Zr6TiN7 (R-3m)

The starting structure is that of ZrN (Fm-3m), with 1/7 of the Zr replaced by Ti in one ordered arrangement.

How was it computed?
We optimised the atoms and lattice with plane-wave LDA in VASP, keeping the symmetry. For comparison we relaxed it with the machine-learned potential PET-OMat-S.

Computing times, on virtual CPUs of a shared server
Method | k-points | One run
LDA (VASP) | 11×11×11 | 3.7 min on 16 CPUs
r2SCAN (VASP) | 11×11×11 | 13 min on 16 CPUs
PET-OMat-S | n/a | under 1 s on 1 CPU
One run is the wall time to compute the 14-atom cell from scratch, at fixed geometry with those k-points, plus any analysis of its bands, orbitals and charges, which differs between methods.

The density of states is a broadened average over interpolated bands, and can be 20% or more from the value at the Fermi level itself. The k-mesh alone can make changes of about 3% in the density of states, so its trend here is hardly resolved.

What does the calculation predict?
Property | Method and value
Formation energy (eV/atom) | LDA gives −2.167, PET-OMat-S gives −1.792
Volume per atom (Å³) | LDA gives 11.27, PET-OMat-S gives 11.78
Bulk modulus (GPa) | PET-OMat-S gives 239
Density of states within 0.4 eV of E_F (states/eV per atom) | LDA gives 0.34

It has no band gap in LDA, and the states at the Fermi level are mainly Zr d.

What is known of its stability?
At 0 K, PET-OMat-S finds no imaginary vibration in a supercell of 56 atoms.

Where are the atoms?
{"space_group": "R-3m (No. 166, hexagonal axes)", "abc_angstrom": [3.174, 3.174, 54.285], "angles": [90, 90, 120], "sites": [["N", "6c", 0, 0, 0.3545], ["N", "6c", 0, 0, 0.0694], ["N", "6c", 0, 0, 0.2152], ["N", "3b", 0, 0, 0.5], ["Ti", "3a", 0, 0, 0], ["Zr", "6c", 0, 0, 0.2882], ["Zr", "6c", 0, 0, 0.4272], ["Zr", "6c", 0, 0, 0.1423]]}